Crystal record: Yb2SO (P4/mmm)

This crystal was modelled from YbTe (Fm-3m) by replacing Te by S, then replacing S by O, then replacing 50% of the O by S in an ordered pattern.

Method
Our DFT code relaxed the cell in PBE, with our DFT code's soft PAW datasets, plane waves to 420 eV, Gaussian smearing of 0.02 eV. A copy was also relaxed with the machine-learned potential MACE-MPA-0+D3(BJ) and r2SCAN (our DFT code).

Computing times, on virtual CPUs of a shared Intel Xeon (Granite Rapids) server
Method | k-points | One run
PBE (our DFT code) | 8×8×6 | 38 s on 1 CPU
r2SCAN (our DFT code) | 8×8×6 | 28 s on 1 CPU
MACE-MPA-0+D3(BJ) | n/a | under 1 s on 1 CPU
One run is the wall time to compute the 4-atom cell from scratch, at fixed geometry with those k-points, plus any analysis of its bands, orbitals and charges, which differs between methods.

A machine-learned potential finds that this structure, once disturbed, distorts and gains at least 7 meV per atom. The formation energy's elemental references include the S8 molecule.

Structure
The crystal is tetragonal (P4/mmm). Its primitive cell in fractional coordinates:
a, b, c = 3.705, 3.705, 5.273 Å; α, β, γ = 90°, 90°, 90°
S 0 0 0
O 0.5 0.5 0.5
Yb 0 0 0.5
Yb 0.5 0.5 0

Properties
Property | Method and value
Formation energy (eV/atom) | PBE gives −2.258, MACE-MPA-0+D3(BJ) gives −2.631, r2SCAN gives −2.580
Volume per atom (Å³) | PBE gives 18.10, MACE-MPA-0+D3(BJ) gives 17.42, r2SCAN gives 17.72
Bulk modulus (GPa) | PBE gives 78, MACE-MPA-0+D3(BJ) gives 108

It has no band gap in PBE. In VASP, PBE gives a formation energy of −2.461 eV/atom. PBEsol in the program VASP disagrees on the band gap, giving 1.90 eV.

Stability
At 0 K, PBE finds it unstable, with imaginary vibration at the zone centre (down to 77i cm⁻¹).